IrCuAl (Imma)

This crystal was built from RuCuAl (Ima2; itself made from Al2Cu by substitution) by replacing Ru by Pt, then replacing Pt by Ir.

VASP relaxed the cell in r2SCAN, with PBE PAW potentials (Al, Cu, Ir), a 500 eV cutoff, Gaussian smearing of 0.1 eV. A copy was also relaxed with PBEsol (VASP) and the machine-learned potential PET-OMAD-S.

Computing times, on virtual CPUs of a shared Intel Xeon server
Method | k-points | One run
r2SCAN (VASP) | 10×10×10 | not given
r2SCAN (GPAW) | 10×10×10 | 4.3 min on 8 CPUs
PBEsol (VASP) | 10×10×10 | not given
r2SCAN+rVV10 (VASP) | 10×10×10 | not given
PET-OMAD-S | n/a | under 1 s on 1 CPU
One run is the wall time to compute the 6-atom cell from scratch, at fixed geometry with those k-points, plus any analysis of its bands, orbitals and charges, which differs between methods.

A machine-learned potential finds that this structure, once disturbed, distorts and gains at least 273 meV per atom. The density of states is a broadened average over interpolated bands, and can be 20% or more from the value at the Fermi level itself.

Orthorhombic, Imma (No. 74), with a = 4.612 Å, b = 5.075 Å, c = 6.609 Å
Al 4b (0, 0, 1/2)
Cu 4d (1/4, 1/4, 3/4)
Ir 4e (0, 1/4, 0.119)

Method | Formation energy (eV/atom) | Volume per atom (Å³) | Bulk modulus (GPa) | Density of states at E_F (states/eV per atom)
r2SCAN | −0.289 | 12.89 | n/a | 0.40
PBEsol | −0.231 | 12.81 | n/a | 0.44
PET-OMAD-S | −0.200 | 12.85 | 200 | n/a

It has no band gap in r2SCAN, and the states at the Fermi level are mainly Ir d.

At 0 K, PET-OMAD-S finds it unstable, with imaginary vibration at the zone centre (down to 63i cm⁻¹).